BaSr7Ge16 (Pm)

BaSr7Ge16 was derived from BaSi2 (Pnma) by replacing 87.5% of the Ba by Sr in an ordered pattern, then replacing Si by Ge.

Our DFT code relaxed the cell in PBEsol, with our DFT code's soft PAW datasets, plane waves to 420 eV, Gaussian smearing of 0.1 eV. That geometry also served for the hybrid HSE06 (our DFT code) and r2SCAN (VASP). A copy was also relaxed with the machine-learned potential PET-OMat-S.

Computing times, on virtual CPUs of a shared AMD EPYC server
Method | k-points | One run
PBEsol (our DFT code) | 4×5×3 | 3.3 min on 2 CPUs
r2SCAN (VASP) | 4×5×3 | not given
HSE06 (our DFT code) | 2×3×2 | 2.9 min on 4 CPUs
PET-OMat-S | n/a | under 1 s on 1 CPU
One run is the wall time to compute the 24-atom cell from scratch, at fixed geometry with those k-points, plus any analysis of its bands, orbitals and charges, which differs between methods.

Property | Method and value
Band gap (eV) | PBEsol gives 0.28, HSE06 gives 0.66, r2SCAN gives 0.51
Formation energy (eV/atom) | PBEsol gives −0.515, PET-OMat-S gives −0.483
Volume per atom (Å³) | PBEsol gives 26.28, PET-OMat-S gives 27.91
Bulk modulus (GPa) | PET-OMat-S gives 31

At 0 K, PET-OMat-S finds no imaginary vibration in a supercell of 48 atoms.

The crystal is monoclinic, Pm (No. 6), with a = 8.748 Å, b = 6.517 Å, c = 11.063 Å, β = 90.2°. Its sites are Ge 1a (0.693, 0, 0.9509), 1b (0.308, 1/2, 0.0438), 1b (0.803, 1/2, 0.4539), 1a (0.201, 0, 0.5512), 1a (0.928, 0, 0.0962), 1b (0.067, 1/2, 0.8994), 1b (0.564, 1/2, 0.5956), 1a (0.441, 0, 0.4088), 2c (0.683, 0.195, 0.1505), 2c (0.311, 0.303, 0.8452), 2c (0.808, 0.304, 0.6531), 2c (0.197, 0.195, 0.3517); Sr 1a (0.520, 0, 0.6926), 1b (0.484, 1/2, 0.3085), 1a (0.016, 0, 0.8093), 1a (0.851, 0, 0.4088), 1b (0.151, 1/2, 0.5923), 1b (0.649, 1/2, 0.9057), 1a (0.344, 0, 0.0930); Ba 1b (0.982, 1/2, 0.1891).